Relaxed structures: VMoNbS6

Sheets with different numbers of (001) layers were taken from layered VMoNbS6, stacked as in the bulk. Indices refer to the conventional cell of the ordered crystal (Cm). Each sheet stands free in vacuum, and its atoms and in-plane lattice relaxed.

VMoNbS6 (Cm), relaxed in rVV10:
{"group": "Cm", "cell": {"a": 16.956, "b": 3.27, "c": 6.332, "beta": 107.57}, "sites": [["Mo", "2a", 0.164, 0.5, 0.9991], ["Nb", "2a", 0.3306, 0, 0.9995], ["S", "2a", 0.08, 0, 0.741], ["S", "2a", 0.1381, 0, 0.2569], ["S", "2a", 0.2452, 0.5, 0.7362], ["S", "2a", 0.3047, 0.5, 0.2642], ["S", "2a", 0.4205, 0, 0.7538], ["S", "2a", 0.4761, 0, 0.245], ["V", "2a", 0.0067, 0, 0.9983]]}

A sheet of VMoNbS6 (Cm), 1 layer, relaxed in r2SCAN+D3(BJ):
9
Lattice="8.5236 -0.0011 0 -0.6117 3.1717 0 0 0 16.1871" pbc="T T F"
S 4.208 2.456 6.526
S 1.797 0.346 6.557
S 7.37 1.421 6.637
V 0.124 0.024 8.099
Nb 5.431 1.047 8.099
Mo 2.389 2.106 8.099
S 1.797 0.346 9.641
S 7.37 1.421 9.561
S 4.208 2.456 9.672

A sheet of VMoNbS6 (Cm), 1 layer, relaxed in rVV10:
9
Lattice="8.628 -0.001 0 -0.6191 3.2104 0 0 0 16.1871" pbc="T T F"
S 1.818 0.351 6.537
S 4.263 2.487 6.506
S 7.46 1.439 6.614
V 0.115 0.022 8.099
Nb 5.503 1.061 8.099
Mo 2.419 2.131 8.099
S 7.46 1.439 9.584
S 1.818 0.351 9.661
S 4.263 2.487 9.692

A sheet of VMoNbS6 (Cm), 2 layers, relaxed in r2SCAN+D3(BJ):
18
Lattice="8.5196 -0.0001 0 -0.611 3.1684 0 0 0 22.223" pbc="T T F"
S 4.21 2.455 6.533
S 1.799 0.347 6.572
S 7.377 1.423 6.651
V 0.13 0.025 8.122
Nb 5.435 1.048 8.111
Mo 2.393 2.105 8.115
S 7.37 1.421 9.574
S 1.802 0.347 9.653
S 4.214 2.456 9.678
S 3.644 0.703 12.583
S 6.056 2.811 12.55
S 0.692 1.777 12.662
V 1.97 0.38 14.115
Nb 7.273 1.403 14.122
Mo 4.237 2.46 14.118
S 0.695 1.777 15.582
S 3.641 0.702 15.661
S 6.05 2.81 15.699

A sheet of VMoNbS6 (Cm), 2 layers, relaxed in rVV10:
18
Lattice="8.6298 -0.0005 0 -0.619 3.21 0 0 0 22.223" pbc="T T F"
S 1.823 0.352 6.53
S 4.269 2.488 6.49
S 7.474 1.441 6.606
V 0.124 0.024 8.102
Nb 5.513 1.063 8.086
Mo 2.426 2.133 8.093
S 7.466 1.44 9.575
S 1.826 0.352 9.652
S 4.275 2.489 9.675
S 3.688 0.711 12.585
S 6.137 2.848 12.552
S 0.698 1.799 12.66
V 1.982 0.382 14.138
Nb 7.371 1.421 14.146
Mo 4.291 2.492 14.14
S 0.702 1.8 15.628
S 3.685 0.711 15.703
S 6.13 2.847 15.742
